Computed properties of Cr2PtCu (P4/mmm)

The starting structure is a calculated one from the Alexandria database (agm004391558).

How was it computed?
The geometry is from PBEsol (420 eV cutoff) under symmetry constraints. Values from the hybrid HSE12 follow a separate relaxation.

Computing times, on virtual CPUs of a shared AMD EPYC server
Method | k-points | One run
PBEsol | 10×10×5 | 58 s on 1 CPU
r2SCAN | 10×10×5 | 66 s on 1 CPU
HSE12 | 8×8×4 | 1.8 min on 8 CPUs
PBEsol+DMFT (w2dynamics) | 18×18×16 | not given
One run is the wall time to compute the 8-atom cell from scratch, at fixed geometry with those k-points, plus any analysis of its bands, orbitals and charges, which differs between methods. DMFT's k-points and times are for primitive cells, which can have fewer atoms, and one run covers its bands and all the iterations of its loop.

A machine-learned potential finds that this structure, once disturbed, distorts and gains at least 30 meV per atom. HSE12 tends to make a metal's bands too wide and its moments too large, so a GGA is often nearer to measurement. HSE12 is a refit of the screened hybrid HSE06, with more exact exchange. The density of states is a broadened average over interpolated bands, and can be 20% or more from the value at the Fermi level itself. Bulk Cr2PtCu was computed with one antiparallel order, which can lower its symmetry. At its relaxed geometry under PBEsol, the parallel order ends about 165 meV per magnetic atom higher, and no other order was tried.

Where are the atoms?
data_Cr2PtCu
_symmetry_space_group_name_H-M 'P4/mmm'
_symmetry_Int_Tables_number 123
_cell_length_a 3.603
_cell_length_b 3.603
_cell_length_c 3.898
_cell_angle_alpha 90
_cell_angle_beta 90
_cell_angle_gamma 90
loop_
_atom_site_label
_atom_site_fract_x
_atom_site_fract_y
_atom_site_fract_z
Cr1 0 0.5 0.5
Cu1 0.5 0.5 0
Pt1 0 0 0

What does the calculation predict?
Property | Method and value
Formation energy (eV/atom) | PBEsol gives 0.033
Volume per atom (Å³) | PBEsol gives 12.65, HSE12 gives 14.62
Density of states within 0.4 eV of E_F (states/eV per atom) | PBEsol gives 1.00, HSE12 gives 0.49

It has no band gap in PBEsol, and the states at the Fermi level are mainly Cr d. It has none in HSE12 either. r2SCAN in a DFT program disagrees on the formation energy, giving −0.096 eV/atom. The hybrid HSE06 in a DFT program has no result, as its electronic state failed the program's own checks. Dynamical mean-field theory (PBEsol+DMFT in w2dynamics; U = 4.5 eV and J = 0.7 eV on Cr d; U = 9.4 eV and J = 0.98 eV on Cu d) describes the paramagnet at 600 K. Such results depend on U and J. The paramagnet is a bad metal, in which d electrons of Cr scatter too strongly to form quasiparticles, so it has no mass enhancement. It has unscreened d moments of up to 2.7 μB.

What is known of its stability?
At 0 K, the machine-learned potential PET-OMat-S finds it unstable, with imaginary vibration at the zone centre (down to 85i cm⁻¹). In PBEsol it is unstable against its elements.